Relaxed structures: FeZrAs2

One point defect at a time was put into FeZrAs2: As-on-Fe antisite; Zr-on-Fe antisite; As interstitial. The perfect cell has 32 atoms. Its lattice was held, and the atoms relaxed.

FeZrAs2 (P4/nmm), relaxed in r2SCAN (VASP):
{"group": "P4/nmm", "origin": 2, "cell": {"a": 3.842, "c": 8.787}, "sites": [["As", "2b", 0.25, 0.75, 0.5], ["As", "2c", 0.25, 0.25, 0.8541], ["Fe", "2a", 0.25, 0.75, 0], ["Zr", "2c", 0.25, 0.25, 0.2554]]}

FeZrAs2 (P4/nmm), relaxed in PBEsol (Quantum ESPRESSO):
{"group": "P4/nmm", "origin": 2, "cell": {"a": 3.817, "c": 8.705}, "sites": [["As", "2b", 0.25, 0.75, 0.5], ["As", "2c", 0.25, 0.25, 0.8499], ["Fe", "2a", 0.25, 0.75, 0], ["Zr", "2c", 0.25, 0.25, 0.2547]]}

A neutral As-on-Fe antisite in FeZrAs2 (P4/nmm), 32-atom cell, relaxed in r2SCAN (VASP):
{"group": "I-4m2", "cell": {"a": 7.683, "c": 17.575}, "sites": [["As", "2a", 0, 0, 0], ["As", "2c", 0, 0.5, 0.25], ["As", "2d", 0, 0.5, 0.75], ["As", "4e", 0, 0, 0.2479], ["As", "8h", 0.2489, 0.2511, 0.75], ["As", "8i", 0, 0.2512, 0.5725], ["As", "8i", 0, 0.2762, 0.0857], ["Fe", "2b", 0, 0, 0.5], ["Fe", "4f", 0, 0.5, 0.5008], ["Fe", "8g", 0.2437, 0.2437, 0], ["Zr", "8i", 0, 0.2385, 0.3694], ["Zr", "8i", 0, 0.2461, 0.8717]]}

A neutral As-on-Fe antisite in FeZrAs2 (P4/nmm), 32-atom cell, relaxed in PBEsol (Quantum ESPRESSO):
{"group": "I-4m2", "cell": {"a": 7.634, "c": 17.411}, "sites": [["As", "2a", 0, 0, 0], ["As", "2c", 0, 0.5, 0.25], ["As", "2d", 0, 0.5, 0.75], ["As", "4e", 0, 0, 0.2479], ["As", "8h", 0.2489, 0.2511, 0.75], ["As", "8i", 0, 0.2519, 0.5741], ["As", "8i", 0, 0.275, 0.0877], ["Fe", "2b", 0, 0, 0.5], ["Fe", "4f", 0, 0.5, 0.5001], ["Fe", "8g", 0.2439, 0.2439, 0], ["Zr", "8i", 0, 0.237, 0.3703], ["Zr", "8i", 0, 0.2456, 0.8723]]}

A neutral Zr-on-Fe antisite in FeZrAs2 (P4/nmm), 32-atom cell, relaxed in r2SCAN (VASP):
{"group": "I-4m2", "cell": {"a": 7.683, "c": 17.575}, "sites": [["As", "2c", 0, 0.5, 0.25], ["As", "2d", 0, 0.5, 0.75], ["As", "4e", 0, 0, 0.2505], ["As", "8h", 0.2475, 0.2525, 0.25], ["As", "8i", 0, 0.25, 0.5734], ["As", "8i", 0, 0.2725, 0.0829], ["Fe", "2b", 0, 0, 0.5], ["Fe", "4f", 0, 0.5, 0.5037], ["Fe", "8g", 0.2473, 0.2473, 0], ["Zr", "2a", 0, 0, 0], ["Zr", "8i", 0, 0.2451, 0.3703], ["Zr", "8i", 0, 0.2588, 0.8654]]}

A neutral Zr-on-Fe antisite in FeZrAs2 (P4/nmm), 32-atom cell, relaxed in PBEsol (Quantum ESPRESSO):
{"group": "I-4m2", "cell": {"a": 7.634, "c": 17.411}, "sites": [["As", "2c", 0, 0.5, 0.25], ["As", "2d", 0, 0.5, 0.75], ["As", "4e", 0, 0, 0.2502], ["As", "8h", 0.2479, 0.2521, 0.25], ["As", "8i", 0, 0.2507, 0.575], ["As", "8i", 0, 0.271, 0.0853], ["Fe", "2b", 0, 0, 0.5], ["Fe", "4f", 0, 0.5, 0.5024], ["Fe", "8g", 0.2467, 0.2467, 0], ["Zr", "2a", 0, 0, 0], ["Zr", "8i", 0, 0.2441, 0.371], ["Zr", "8i", 0, 0.2591, 0.8666]]}

A neutral As interstitial in FeZrAs2 (P4/nmm), 32-atom cell, relaxed in r2SCAN (VASP):
{"group": "I-4m2", "cell": {"a": 7.683, "c": 17.575}, "sites": [["As", "2d", 0, 0.5, 0.75], ["As", "4e", 0, 0, 0.2569], ["As", "4f", 0, 0.5, 0.1836], ["As", "8h", 0.2443, 0.2557, 0.75], ["As", "8i", 0, 0.2429, 0.4269], ["As", "8i", 0, 0.2608, 0.9305], ["Fe", "2a", 0, 0, 0], ["Fe", "2b", 0, 0, 0.5], ["Fe", "4f", 0, 0.5, 0.0063], ["Fe", "8g", 0.2492, 0.2492, 0.5], ["Zr", "8i", 0, 0.2012, 0.1283], ["Zr", "8i", 0, 0.2524, 0.6262]]}

A neutral As interstitial in FeZrAs2 (P4/nmm), 32-atom cell, relaxed in PBEsol (Quantum ESPRESSO):
{"group": "I-4m2", "cell": {"a": 7.634, "c": 17.411}, "sites": [["As", "2d", 0, 0.5, 0.75], ["As", "4e", 0, 0, 0.2571], ["As", "4f", 0, 0.5, 0.1827], ["As", "8h", 0.2458, 0.2542, 0.75], ["As", "8i", 0, 0.2412, 0.4245], ["As", "8i", 0, 0.2629, 0.929], ["Fe", "2a", 0, 0, 0], ["Fe", "2b", 0, 0, 0.5], ["Fe", "4f", 0, 0.5, 0.0088], ["Fe", "8g", 0.2493, 0.2493, 0.5], ["Zr", "8i", 0, 0.2008, 0.1272], ["Zr", "8i", 0, 0.2538, 0.6258]]}
